DyPd5Ge2 (Immm)

DyPd5Ge2 was derived from YPd5Ge2 (Immm) by replacing Y by Dy.

The geometry is from PBEsol (VASP, 500 eV cutoff) under symmetry constraints. Values from the machine-learned potential PET-OMat-S follow a separate relaxation.

Computing times, on virtual CPUs of a shared Intel Xeon server
Method | k-points | One run
PBEsol (VASP) | 12×12×12 | 55 min on 16 CPUs
PET-OMat-S | n/a | under 1 s on 1 CPU
One run is the wall time to compute the 8-atom cell from scratch, at fixed geometry with those k-points, plus any analysis of its bands, orbitals and charges, which differs between methods.

PBEsol: Without U the 4f levels lie too near the Fermi level. The density of states is a broadened average over interpolated bands, and can be 20% or more from the value at the Fermi level itself. The spins were started parallel, and another order may lie lower.

Property | PBEsol | PET-OMat-S
Formation energy (eV/atom) | −0.687 | −0.664
Spin moment per atom (μB) | 0.58 | n/a
Volume per atom (Å³) | 16.72 | 17.41
Bulk modulus (GPa) | n/a | 132
Density of states at E_F (states/eV per atom) | 1.25 | n/a

It has no band gap in PBEsol, and the states at the Fermi level are mainly Dy f.

At 0 K, PET-OMat-S finds a vibration that is very soft or unstable.

The crystal is orthorhombic (Immm). Its primitive cell in JSON:
{"lattice_angstrom": [[-1.9091, 3.5886, 4.8805], [1.9091, -3.5886, 4.8805], [1.9091, 3.5886, -4.8805]], "species": ["Ge", "Ge", "Dy", "Pd", "Pd", "Pd", "Pd", "Pd"], "fractional": [[0.2491, 0.7491, 0.5], [0.7509, 0.2509, 0.5], [0.0, 0.0, 0.0], [0.5, 0.0, 0.5], [0.5498, 0.3547, 0.1951], [0.4502, 0.6453, 0.8049], [0.1595, 0.3547, 0.8049], [0.8405, 0.6453, 0.1951]]}